Relaxed structures: VNbO4

Films of VNbO4 with (100) faces were cut to different thicknesses. Each has the bulk's composition, and bare surfaces. Indices refer to the conventional cell of the ordered crystal (Imm2). The in-plane lattice was held at the bulk's, and all atoms relaxed.

VNbO4 (Imm2), spin-polarized, relaxed in PBE (GPAW):
{"group": "Imm2", "cell": {"a": 4.001, "b": 6.212, "c": 8.721}, "sites": [["Nb", "2b", 0, 0.5, 0.6353], ["O", "2a", 0, 0, 0.0857], ["O", "2b", 0, 0.5, 0.4119], ["O", "4d", 0, 0.2524, 0.7517], ["V", "2a", 0, 0, 0.8636]]}

The (100) surface of VNbO4 (Imm2), 4.0 Å film, spin-polarized, relaxed in PBE (GPAW):
12
Lattice="6.2131 0 0 0 8.7205 0 0 0 14.999" pbc="T T F"
O 1.553 0.518 6.328
O 4.66 3.777 6.311
O 3.118 6.552 6.544
O 6.201 6.552 6.544
V 4.66 5.623 6.88
Nb 1.553 7.501 6.951
Nb 4.66 3.141 8.048
V 1.553 1.262 8.119
O 0.012 2.191 8.455
O 3.095 2.191 8.455
O 4.66 4.878 8.671
O 1.553 8.137 8.688

The (100) surface of VNbO4 (Imm2), 6.0 Å film, spin-polarized, relaxed in PBE (GPAW):
18
Lattice="6.2131 0 0 0 8.7205 0 0 0 16.9981" pbc="T T F"
O 0.006 6.618 5.884
O 3.101 6.618 5.884
O 4.66 4.028 6.635
V 4.66 5.844 6.587
Nb 1.553 7.149 6.744
O 1.553 0.235 7.074
V 1.553 1.471 8.499
O 3.113 2.445 8.499
O 6.207 2.445 8.499
Nb 4.66 3.469 8.499
O 4.66 5.627 8.499
O 1.553 6.403 8.499
O 1.553 0.235 9.924
Nb 1.553 7.149 10.254
O 4.66 4.028 10.363
V 4.66 5.844 10.411
O 0.006 6.618 11.114
O 3.101 6.618 11.114

The (100) surface of VNbO4 (Imm2), 8.0 Å film, spin-polarized, relaxed in PBE (GPAW):
24
Lattice="6.2131 0 0 0 8.7205 0 0 0 18.9971" pbc="T T F"
O 3.112 6.615 6.305
O 6.208 6.615 6.305
O 1.553 0.545 6.398
O 4.66 3.814 6.441
V 4.66 5.675 6.68
Nb 1.553 7.521 6.775
Nb 4.66 3.15 8.203
O 3.128 2.118 8.318
O 6.192 2.118 8.318
V 1.553 1.133 8.464
O 4.66 5.158 8.525
O 1.553 7.861 8.651
O 4.66 3.501 10.346
O 1.553 0.798 10.473
V 4.66 5.493 10.533
O 0.022 6.478 10.679
O 3.085 6.478 10.679
Nb 1.553 7.51 10.794
Nb 4.66 3.16 12.222
V 1.553 1.315 12.317
O 4.66 4.905 12.599
O 1.553 8.174 12.556
O 0.006 2.255 12.692
O 3.101 2.255 12.692
